Mg8Al (I4/mmm)

This crystal was built from In8Al (I4/mmm) by replacing In by Mg.

The geometry is from PBEsol (our DFT code, 420 eV cutoff) under symmetry constraints. Values from the hybrid HSE06 (our DFT code) and the machine-learned potential PET-OMat-S follow a separate relaxation.

Computing times, on virtual CPUs of a shared AMD EPYC server
Method | k-points | One run
PBEsol (our DFT code) | 8×8×8 | 40 s on 1 CPU
r2SCAN (our DFT code) | 8×8×8 | 36 s on 1 CPU
mBEEF (VASP) | 8×8×8 | not given
HSE06 (our DFT code) | 8×8×8 | 33 s on 12 CPUs
PET-OMat-S | n/a | under 1 s on 1 CPU
One run is the wall time to compute the 9-atom cell from scratch, at fixed geometry with those k-points, plus any analysis of its bands, orbitals and charges, which differs between methods.

HSE06 tends to make a metal's bands too wide and its moments too large, so a GGA is often nearer to measurement. The density of states is a broadened average over interpolated bands, and can be 20% or more from the value at the Fermi level itself.

Tetragonal, I4/mmm (No. 139), with a = 9.392 Å, c = 4.435 Å
Al 2a (0, 0, 0)
Mg 8h (0.338, 0.338, 0), 8i (0, 0.329, 0)

At 0 K, PBEsol finds no imaginary vibration at the zone centre.

Property | PBEsol | HSE06 | PET-OMat-S
Formation energy (eV/atom) | 0.013 | 0.016 | 0.007
Volume per atom (Å³) | 21.73 | 22.09 | 22.05
Bulk modulus (GPa) | 40 | n/a | 37
Density of states at E_F (states/eV per atom) | 0.40 | 0.33 | n/a
Shear modulus (GPa) | 22 | n/a | 17
Debye temperature from elasticity (K) | 403 | n/a | 363
Highest phonon at Γ (cm⁻¹) | 242 | n/a | 242

It has no band gap in PBEsol, and the states at the Fermi level are mainly Mg p and Mg s. It has none in HSE06 either.